Relaxed structures: C4H6N4O3Se2

Biaxial strain was applied to C4H6N4O3Se2 in the (100) plane. Positive strain is tensile. The atoms and the rest of the lattice relaxed, so that the only stress is the imposed one.

C4H6N4O3Se2 (P-1), relaxed in r2SCAN+D3(BJ)-ATM:
{"group": "P-1", "cell": {"a": 5.429, "b": 8.887, "c": 9.489, "alpha": 104.3, "beta": 99.17, "gamma": 100.73}, "sites": [["C", "2i", 0.0894, 0.3405, 0.8683], ["C", "2i", 0.2645, 0.3334, 0.762], ["C", "2i", 0.3254, 0.1789, 0.5303], ["C", "2i", 0.4233, 0.8318, 0.6585], ["H", "2i", 0.0173, 0.7774, 0.1355], ["H", "2i", 0.0367, 0.1093, 0.6312], ["H", "2i", 0.0479, 0.5911, 0.1623], ["H", "2i", 0.1978, 0.4051, 0.9806], ["H", "2i", 0.4455, 0.6452, 0.8934], ["H", "2i", 0.4515, 0.1614, 0.9959], ["N", "2i", 0.1982, 0.1997, 0.6428], ["N", "2i", 0.2464, 0.0497, 0.4158], ["N", "2i", 0.3875, 0.0454, 0.3102], ["N", "2i", 0.393, 0.7469, 0.9446], ["O", "2i", 0.0299, 0.3307, 0.2832], ["O", "2i", 0.1852, 0.9869, 0.884], ["O", "2i", 0.454, 0.4404, 0.7739], ["Se", "2i", 0.2191, 0.8116, 0.8041], ["Se", "2i", 0.3845, 0.6744, 0.4773]]}

C4H6N4O3Se2 (P-1), -0.8% biaxial strain in the (100) plane, relaxed in r2SCAN+D3(BJ):
{"group": "P-1", "cell": {"a": 5.451, "b": 8.789, "c": 9.381, "alpha": 104.13, "beta": 99.28, "gamma": 100.51}, "sites": [["C", "2i", 0.0887, 0.3415, 0.87], ["C", "2i", 0.264, 0.3338, 0.7633], ["C", "2i", 0.3252, 0.1784, 0.5296], ["C", "2i", 0.4231, 0.8321, 0.6602], ["H", "2i", 0.018, 0.7774, 0.1341], ["H", "2i", 0.0361, 0.109, 0.6312], ["H", "2i", 0.0474, 0.5889, 0.1617], ["H", "2i", 0.1955, 0.4061, 0.9837], ["H", "2i", 0.4434, 0.6437, 0.8981], ["H", "2i", 0.454, 0.161, 0.9914], ["N", "2i", 0.1975, 0.1994, 0.6428], ["N", "2i", 0.2466, 0.0488, 0.4135], ["N", "2i", 0.388, 0.0445, 0.3072], ["N", "2i", 0.3908, 0.7465, 0.9495], ["O", "2i", 0.0289, 0.3321, 0.282], ["O", "2i", 0.1831, 0.9886, 0.8858], ["O", "2i", 0.4538, 0.441, 0.7759], ["Se", "2i", 0.2181, 0.8115, 0.8064], ["Se", "2i", 0.3847, 0.6743, 0.4769]]}

C4H6N4O3Se2 (P-1), -0.8% biaxial strain in the (100) plane, relaxed in rVV10:
{"group": "P-1", "cell": {"a": 5.471, "b": 8.866, "c": 9.467, "alpha": 104.84, "beta": 99.51, "gamma": 100.51}, "sites": [["C", "2i", 0.0889, 0.3432, 0.8725], ["C", "2i", 0.2637, 0.335, 0.7658], ["C", "2i", 0.3257, 0.179, 0.5313], ["C", "2i", 0.4203, 0.8302, 0.6575], ["H", "2i", 0.018, 0.7759, 0.1322], ["H", "2i", 0.0346, 0.1089, 0.6317], ["H", "2i", 0.0486, 0.5878, 0.1584], ["H", "2i", 0.1974, 0.4084, 0.9868], ["H", "2i", 0.4431, 0.6453, 0.8996], ["H", "2i", 0.454, 0.1581, 0.99], ["N", "2i", 0.197, 0.1999, 0.6441], ["N", "2i", 0.2482, 0.0486, 0.414], ["N", "2i", 0.3885, 0.7478, 0.9525], ["N", "2i", 0.3917, 0.045, 0.308], ["O", "2i", 0.0377, 0.3374, 0.2859], ["O", "2i", 0.1744, 0.9903, 0.8853], ["O", "2i", 0.4552, 0.4433, 0.7793], ["Se", "2i", 0.2125, 0.8106, 0.8049], ["Se", "2i", 0.3818, 0.6694, 0.4715]]}

C4H6N4O3Se2 (P-1), -0.8% biaxial strain in the (100) plane, relaxed in r2SCAN+D3(BJ)-ATM:
{"group": "P-1", "cell": {"a": 5.473, "b": 8.815, "c": 9.42, "alpha": 104.29, "beta": 99.15, "gamma": 100.58}, "sites": [["C", "2i", 0.0893, 0.3412, 0.8694], ["C", "2i", 0.2637, 0.3334, 0.7629], ["C", "2i", 0.3245, 0.1782, 0.5296], ["C", "2i", 0.4247, 0.8323, 0.6598], ["H", "2i", 0.0171, 0.7774, 0.1346], ["H", "2i", 0.0364, 0.1091, 0.6308], ["H", "2i", 0.0462, 0.5895, 0.1619], ["H", "2i", 0.196, 0.4059, 0.9826], ["H", "2i", 0.4427, 0.644, 0.8966], ["H", "2i", 0.4548, 0.1611, 0.9928], ["N", "2i", 0.1973, 0.1993, 0.6425], ["N", "2i", 0.2462, 0.0487, 0.4137], ["N", "2i", 0.387, 0.0444, 0.3077], ["N", "2i", 0.3906, 0.7468, 0.9477], ["O", "2i", 0.0262, 0.3314, 0.2832], ["O", "2i", 0.1853, 0.9886, 0.885], ["O", "2i", 0.453, 0.4403, 0.7755], ["Se", "2i", 0.2199, 0.8118, 0.8053], ["Se", "2i", 0.3863, 0.6748, 0.4768]]}

C4H6N4O3Se2 (P-1), -1.6% biaxial strain in the (100) plane, relaxed in r2SCAN+D3(BJ):
{"group": "P-1", "cell": {"a": 5.506, "b": 8.718, "c": 9.305, "alpha": 104.13, "beta": 99.25, "gamma": 100.51}, "sites": [["C", "2i", 0.089, 0.3411, 0.8723], ["C", "2i", 0.2634, 0.3332, 0.7654], ["C", "2i", 0.3244, 0.1778, 0.5296], ["C", "2i", 0.4242, 0.8321, 0.6605], ["H", "2i", 0.0184, 0.7787, 0.1329], ["H", "2i", 0.0356, 0.1084, 0.6311], ["H", "2i", 0.0441, 0.5877, 0.1593], ["H", "2i", 0.1943, 0.4049, 0.9873], ["H", "2i", 0.4393, 0.6419, 0.9006], ["H", "2i", 0.458, 0.1612, 0.989], ["N", "2i", 0.1967, 0.1988, 0.6431], ["N", "2i", 0.2462, 0.048, 0.4118], ["N", "2i", 0.3874, 0.044, 0.3053], ["N", "2i", 0.3877, 0.746, 0.9517], ["O", "2i", 0.0255, 0.3331, 0.2831], ["O", "2i", 0.1844, 0.9901, 0.8863], ["O", "2i", 0.4532, 0.4405, 0.7791], ["Se", "2i", 0.2189, 0.8113, 0.8068], ["Se", "2i", 0.3861, 0.6744, 0.4749]]}

C4H6N4O3Se2 (P-1), -1.6% biaxial strain in the (100) plane, relaxed in rVV10:
{"group": "P-1", "cell": {"a": 5.529, "b": 8.795, "c": 9.391, "alpha": 104.84, "beta": 99.45, "gamma": 100.5}, "sites": [["C", "2i", 0.0891, 0.3428, 0.8748], ["C", "2i", 0.263, 0.3344, 0.7678], ["C", "2i", 0.3247, 0.1785, 0.5312], ["C", "2i", 0.4211, 0.8302, 0.6576], ["H", "2i", 0.0185, 0.7772, 0.1312], ["H", "2i", 0.0339, 0.1083, 0.6315], ["H", "2i", 0.0451, 0.5864, 0.1559], ["H", "2i", 0.196, 0.4071, 0.9904], ["H", "2i", 0.4391, 0.6437, 0.9018], ["H", "2i", 0.4581, 0.158, 0.9879], ["N", "2i", 0.1958, 0.1994, 0.6442], ["N", "2i", 0.2478, 0.0479, 0.4123], ["N", "2i", 0.3854, 0.7475, 0.9545], ["N", "2i", 0.3913, 0.0446, 0.3062], ["O", "2i", 0.0344, 0.3384, 0.2869], ["O", "2i", 0.176, 0.992, 0.8857], ["O", "2i", 0.4543, 0.4427, 0.7825], ["Se", "2i", 0.2132, 0.8105, 0.8052], ["Se", "2i", 0.3831, 0.6695, 0.4692]]}

C4H6N4O3Se2 (P-1), -1.6% biaxial strain in the (100) plane, relaxed in r2SCAN+D3(BJ)-ATM:
{"group": "P-1", "cell": {"a": 5.528, "b": 8.743, "c": 9.344, "alpha": 104.29, "beta": 99.1, "gamma": 100.58}, "sites": [["C", "2i", 0.0895, 0.3408, 0.8717], ["C", "2i", 0.2632, 0.3329, 0.7649], ["C", "2i", 0.3237, 0.1776, 0.5295], ["C", "2i", 0.4258, 0.8324, 0.6602], ["H", "2i", 0.0175, 0.7786, 0.1334], ["H", "2i", 0.0359, 0.1085, 0.6308], ["H", "2i", 0.0429, 0.5882, 0.1595], ["H", "2i", 0.1946, 0.4048, 0.9861], ["H", "2i", 0.4388, 0.6423, 0.8992], ["H", "2i", 0.4587, 0.1611, 0.9903], ["N", "2i", 0.1964, 0.1986, 0.6427], ["N", "2i", 0.2458, 0.0479, 0.412], ["N", "2i", 0.3865, 0.044, 0.3057], ["N", "2i", 0.3877, 0.7464, 0.9501], ["O", "2i", 0.0225, 0.3326, 0.2841], ["O", "2i", 0.1864, 0.9901, 0.8855], ["O", "2i", 0.4524, 0.4398, 0.7787], ["Se", "2i", 0.2207, 0.8116, 0.8058], ["Se", "2i", 0.3877, 0.6749, 0.4749]]}

C4H6N4O3Se2 (P-1), -2.4% biaxial strain in the (100) plane, relaxed in r2SCAN+D3(BJ):
{"group": "P-1", "cell": {"a": 5.565, "b": 8.647, "c": 9.23, "alpha": 104.13, "beta": 99.21, "gamma": 100.5}, "sites": [["C", "2i", 0.0881, 0.3415, 0.8734], ["C", "2i", 0.262, 0.3331, 0.7665], ["C", "2i", 0.3233, 0.1773, 0.529], ["C", "2i", 0.4246, 0.8327, 0.6609], ["H", "2i", 0.0252, 0.7783, 0.1357], ["H", "2i", 0.0346, 0.1082, 0.6303], ["H", "2i", 0.0362, 0.5811, 0.1554], ["H", "2i", 0.1925, 0.4004, 0.9903], ["H", "2i", 0.4338, 0.6405, 0.9029], ["H", "2i", 0.4633, 0.1611, 0.9864], ["N", "2i", 0.195, 0.1986, 0.6424], ["N", "2i", 0.2462, 0.047, 0.4098], ["N", "2i", 0.3832, 0.746, 0.9539], ["N", "2i", 0.3876, 0.043, 0.3032], ["O", "2i", 0.023, 0.3328, 0.2841], ["O", "2i", 0.1862, 0.9929, 0.887], ["O", "2i", 0.4518, 0.4402, 0.7817], ["Se", "2i", 0.2191, 0.8121, 0.8072], ["Se", "2i", 0.3874, 0.6748, 0.4733]]}

C4H6N4O3Se2 (P-1), -2.4% biaxial strain in the (100) plane, relaxed in rVV10:
{"group": "P-1", "cell": {"a": 5.592, "b": 8.723, "c": 9.315, "alpha": 104.84, "beta": 99.41, "gamma": 100.49}, "sites": [["C", "2i", 0.0889, 0.3432, 0.8761], ["C", "2i", 0.2619, 0.3342, 0.769], ["C", "2i", 0.3238, 0.1777, 0.5307], ["C", "2i", 0.4221, 0.8307, 0.6581], ["H", "2i", 0.022, 0.7772, 0.1321], ["H", "2i", 0.0333, 0.108, 0.631], ["H", "2i", 0.0394, 0.5821, 0.1535], ["H", "2i", 0.1945, 0.405, 0.9931], ["H", "2i", 0.4343, 0.6424, 0.9044], ["H", "2i", 0.4632, 0.1579, 0.9852], ["N", "2i", 0.1946, 0.1988, 0.6438], ["N", "2i", 0.2479, 0.0467, 0.4104], ["N", "2i", 0.3815, 0.7474, 0.9569], ["N", "2i", 0.3913, 0.0436, 0.3041], ["O", "2i", 0.031, 0.3387, 0.2879], ["O", "2i", 0.1781, 0.9944, 0.8863], ["O", "2i", 0.4531, 0.4423, 0.7848], ["Se", "2i", 0.2139, 0.811, 0.8057], ["Se", "2i", 0.3849, 0.6699, 0.4677]]}

C4H6N4O3Se2 (P-1), -2.4% biaxial strain in the (100) plane, relaxed in r2SCAN+D3(BJ)-ATM:
{"group": "P-1", "cell": {"a": 5.586, "b": 8.672, "c": 9.268, "alpha": 104.29, "beta": 99.07, "gamma": 100.57}, "sites": [["C", "2i", 0.0887, 0.3413, 0.8731], ["C", "2i", 0.2619, 0.3327, 0.7663], ["C", "2i", 0.3227, 0.1771, 0.5291], ["C", "2i", 0.4263, 0.8329, 0.6604], ["H", "2i", 0.0238, 0.7784, 0.1356], ["H", "2i", 0.0349, 0.1083, 0.6301], ["H", "2i", 0.0357, 0.5821, 0.1558], ["H", "2i", 0.193, 0.4008, 0.9893], ["H", "2i", 0.4338, 0.6407, 0.9014], ["H", "2i", 0.4636, 0.1611, 0.9879], ["N", "2i", 0.1948, 0.1984, 0.6423], ["N", "2i", 0.2457, 0.0471, 0.4102], ["N", "2i", 0.3837, 0.7462, 0.9522], ["N", "2i", 0.3866, 0.0431, 0.3038], ["O", "2i", 0.0201, 0.3326, 0.285], ["O", "2i", 0.1882, 0.9926, 0.8862], ["O", "2i", 0.4512, 0.4394, 0.7815], ["Se", "2i", 0.221, 0.8122, 0.8062], ["Se", "2i", 0.3889, 0.6752, 0.4731]]}

C4H6N4O3Se2 (P-1), -2.4% biaxial strain in the (100) plane, other dimensions held, relaxed in r2SCAN+D3(BJ):
{"group": "P-1", "cell": {"a": 5.391, "b": 8.649, "c": 9.23, "alpha": 104.14, "beta": 99.04, "gamma": 100.4}, "sites": [["C", "2i", 0.0857, 0.3426, 0.8736], ["C", "2i", 0.2644, 0.3348, 0.7661], ["C", "2i", 0.3279, 0.1785, 0.5291], ["C", "2i", 0.4147, 0.8317, 0.6622], ["H", "2i", 0.0282, 0.7776, 0.1346], ["H", "2i", 0.0334, 0.1079, 0.6317], ["H", "2i", 0.0455, 0.5819, 0.1559], ["H", "2i", 0.1925, 0.4029, 0.99], ["H", "2i", 0.4385, 0.6414, 0.902], ["H", "2i", 0.4567, 0.1606, 0.9868], ["N", "2i", 0.1975, 0.1993, 0.6435], ["N", "2i", 0.249, 0.0477, 0.4107], ["N", "2i", 0.3853, 0.7457, 0.9554], ["N", "2i", 0.3936, 0.0435, 0.3033], ["O", "2i", 0.042, 0.3325, 0.2762], ["O", "2i", 0.1777, 0.993, 0.8915], ["O", "2i", 0.4572, 0.443, 0.7792], ["Se", "2i", 0.2094, 0.8119, 0.8114], ["Se", "2i", 0.3775, 0.6726, 0.4759]]}

C4H6N4O3Se2 (P-1), -2.4% biaxial strain in the (100) plane, other dimensions held, relaxed in rVV10:
{"group": "P-1", "cell": {"a": 5.406, "b": 8.725, "c": 9.315, "alpha": 104.85, "beta": 99.28, "gamma": 100.35}, "sites": [["C", "2i", 0.086, 0.3441, 0.8756], ["C", "2i", 0.2642, 0.3359, 0.7681], ["C", "2i", 0.3285, 0.1789, 0.5303], ["C", "2i", 0.4119, 0.8301, 0.6599], ["H", "2i", 0.0274, 0.7764, 0.1329], ["H", "2i", 0.0321, 0.1077, 0.632], ["H", "2i", 0.0477, 0.5816, 0.1534], ["H", "2i", 0.1945, 0.4056, 0.9925], ["H", "2i", 0.4379, 0.6435, 0.9031], ["H", "2i", 0.4574, 0.1576, 0.9852], ["N", "2i", 0.1971, 0.1996, 0.6444], ["N", "2i", 0.2507, 0.0473, 0.4108], ["N", "2i", 0.3824, 0.7473, 0.9582], ["N", "2i", 0.3973, 0.0437, 0.3037], ["O", "2i", 0.0517, 0.337, 0.2802], ["O", "2i", 0.1689, 0.9956, 0.8909], ["O", "2i", 0.4584, 0.4453, 0.7819], ["Se", "2i", 0.2033, 0.8116, 0.81], ["Se", "2i", 0.3747, 0.6679, 0.471]]}

C4H6N4O3Se2 (P-1), -2.4% biaxial strain in the (100) plane, other dimensions held, relaxed in r2SCAN+D3(BJ)-ATM:
{"group": "P-1", "cell": {"a": 5.413, "b": 8.674, "c": 9.269, "alpha": 104.3, "beta": 98.92, "gamma": 100.47}, "sites": [["C", "2i", 0.0866, 0.3423, 0.8732], ["C", "2i", 0.2644, 0.3344, 0.7658], ["C", "2i", 0.3273, 0.1782, 0.5291], ["C", "2i", 0.4165, 0.8319, 0.6618], ["H", "2i", 0.0263, 0.7777, 0.1345], ["H", "2i", 0.0337, 0.108, 0.6314], ["H", "2i", 0.0448, 0.583, 0.1563], ["H", "2i", 0.1932, 0.4033, 0.989], ["H", "2i", 0.4383, 0.6417, 0.9006], ["H", "2i", 0.4574, 0.1607, 0.9881], ["N", "2i", 0.1974, 0.1991, 0.6433], ["N", "2i", 0.2485, 0.0477, 0.4109], ["N", "2i", 0.3854, 0.7459, 0.9537], ["N", "2i", 0.3925, 0.0435, 0.3038], ["O", "2i", 0.0388, 0.3323, 0.2775], ["O", "2i", 0.1793, 0.9926, 0.8907], ["O", "2i", 0.4567, 0.4422, 0.779], ["Se", "2i", 0.2113, 0.812, 0.8104], ["Se", "2i", 0.3791, 0.6731, 0.4758]]}
